Relaxed structures: InVO4

Biaxial strain was applied to InVO4 in the (001) plane. Positive strain is tensile. The atoms and the rest of the lattice relaxed, so that the only stress is the imposed one.

InVO4 (Cmcm), relaxed in HSE06:
{"group": "Cmcm", "cell": {"a": 5.72, "b": 8.582, "c": 6.661}, "sites": [["In", "4a", 0, 0, 0], ["O", "8f", 0, 0.2458, 0.0494], ["O", "8g", 0.2432, 0.0286, 0.75], ["V", "4c", 0, 0.3572, 0.25]]}

InVO4 (Cmcm), +1% biaxial strain in the (001) plane, relaxed in HSE06:
{"group": "Cmcm", "cell": {"a": 5.777, "b": 8.668, "c": 6.609}, "sites": [["In", "4a", 0, 0, 0], ["O", "8f", 0, 0.2447, 0.5493], ["O", "8g", 0.2438, 0.0307, 0.25], ["V", "4c", 0, 0.3563, 0.75]]}

InVO4 (Cmcm), +1% biaxial strain in the (001) plane, relaxed in PBEsol:
{"group": "Cmcm", "cell": {"a": 5.793, "b": 8.633, "c": 6.592}, "sites": [["In", "4a", 0, 0, 0], ["O", "8f", 0, 0.2459, 0.0458], ["O", "8g", 0.2437, 0.0277, 0.75], ["V", "4c", 0, 0.3582, 0.25]]}

InVO4 (Cmcm), +1% biaxial strain in the (001) plane, relaxed in r2SCAN:
{"group": "Cmcm", "cell": {"a": 5.802, "b": 8.609, "c": 6.593}, "sites": [["In", "4a", 0, 0, 0], ["O", "8f", 0, 0.2467, 0.5457], ["O", "8g", 0.2437, 0.0271, 0.25], ["V", "4c", 0, 0.359, 0.75]]}

InVO4 (Cmcm), +2% biaxial strain in the (001) plane, relaxed in HSE06:
{"group": "Cmcm", "cell": {"a": 5.834, "b": 8.754, "c": 6.559}, "sites": [["In", "4a", 0, 0, 0], ["O", "8f", 0, 0.2437, 0.5492], ["O", "8g", 0.2443, 0.0327, 0.25], ["V", "4c", 0, 0.3555, 0.75]]}

InVO4 (Cmcm), +2% biaxial strain in the (001) plane, relaxed in PBEsol:
{"group": "Cmcm", "cell": {"a": 5.851, "b": 8.719, "c": 6.543}, "sites": [["In", "4a", 0, 0, 0], ["O", "8f", 0, 0.2447, 0.0458], ["O", "8g", 0.2443, 0.0299, 0.75], ["V", "4c", 0, 0.3573, 0.25]]}

InVO4 (Cmcm), +2% biaxial strain in the (001) plane, relaxed in r2SCAN:
{"group": "Cmcm", "cell": {"a": 5.86, "b": 8.694, "c": 6.543}, "sites": [["In", "4a", 0, 0, 0], ["O", "8f", 0, 0.2454, 0.0457], ["O", "8g", 0.2443, 0.0293, 0.75], ["V", "4c", 0, 0.358, 0.25]]}

InVO4 (Cmcm), +3% biaxial strain in the (001) plane, relaxed in HSE06:
{"group": "Cmcm", "cell": {"a": 5.891, "b": 8.839, "c": 6.512}, "sites": [["In", "4a", 0, 0, 0], ["O", "8f", 0, 0.2428, 0.5491], ["O", "8g", 0.2447, 0.0347, 0.25], ["V", "4c", 0, 0.3548, 0.75]]}

InVO4 (Cmcm), +3% biaxial strain in the (001) plane, relaxed in PBEsol:
{"group": "Cmcm", "cell": {"a": 5.908, "b": 8.804, "c": 6.495}, "sites": [["In", "4a", 0, 0, 0], ["O", "8f", 0, 0.2436, 0.0457], ["O", "8g", 0.2448, 0.0321, 0.75], ["V", "4c", 0, 0.3564, 0.25]]}

InVO4 (Cmcm), +3% biaxial strain in the (001) plane, relaxed in r2SCAN:
{"group": "Cmcm", "cell": {"a": 5.917, "b": 8.779, "c": 6.496}, "sites": [["In", "4a", 0, 0, 0], ["O", "8f", 0, 0.2443, 0.5456], ["O", "8g", 0.2448, 0.0314, 0.25], ["V", "4c", 0, 0.3571, 0.75]]}

InVO4 (Cmcm), +3% biaxial strain in the (001) plane, other dimensions held, relaxed in HSE06:
{"group": "Cmcm", "cell": {"a": 5.891, "b": 8.839, "c": 6.661}, "sites": [["In", "4a", 0, 0, 0], ["O", "8f", 0, 0.2413, 0.5533], ["O", "8g", 0.2438, 0.0367, 0.25], ["V", "4c", 0, 0.3535, 0.75]]}

InVO4 (Cmcm), +3% biaxial strain in the (001) plane, other dimensions held, relaxed in PBEsol:
{"group": "Cmcm", "cell": {"a": 5.908, "b": 8.804, "c": 6.642}, "sites": [["In", "4a", 0, 0, 0], ["O", "8f", 0, 0.2423, 0.05], ["O", "8g", 0.2435, 0.0341, 0.75], ["V", "4c", 0, 0.3554, 0.25]]}

InVO4 (Cmcm), +3% biaxial strain in the (001) plane, other dimensions held, relaxed in r2SCAN:
{"group": "Cmcm", "cell": {"a": 5.917, "b": 8.779, "c": 6.645}, "sites": [["In", "4a", 0, 0, 0], ["O", "8f", 0, 0.243, 0.5499], ["O", "8g", 0.2436, 0.0334, 0.25], ["V", "4c", 0, 0.3561, 0.75]]}
